Relaxed structures: CoAl

In CoAl, every Al atom was replaced by Mn, Fe, Ga or Ge. Each began in the structure of CoAl, and the atoms and the lattice relaxed within its symmetry.

CoGa (R-3m), spin-polarized, relaxed in PBEsol (VASP):
{"group": "R-3m", "cell": {"a": 2.717, "c": 11.369}, "sites": [["Co", "3b", 0, 0, 0.5], ["Ga", "3a", 0, 0, 0]]}

CoGe (R-3m), spin-polarized, relaxed in PBEsol (VASP):
{"group": "R-3m", "cell": {"a": 2.794, "c": 10.899}, "sites": [["Co", "3b", 0, 0, 0.5], ["Ge", "3a", 0, 0, 0]]}

CoMn (R-3m), held on the lattice of CoAl, spin-polarized, relaxed in PBEsol (VASP):
{"group": "R-3m", "cell": {"a": 2.682, "c": 11.514}, "sites": [["Co", "3b", 0, 0, 0.5], ["Mn", "3a", 0, 0, 0]]}
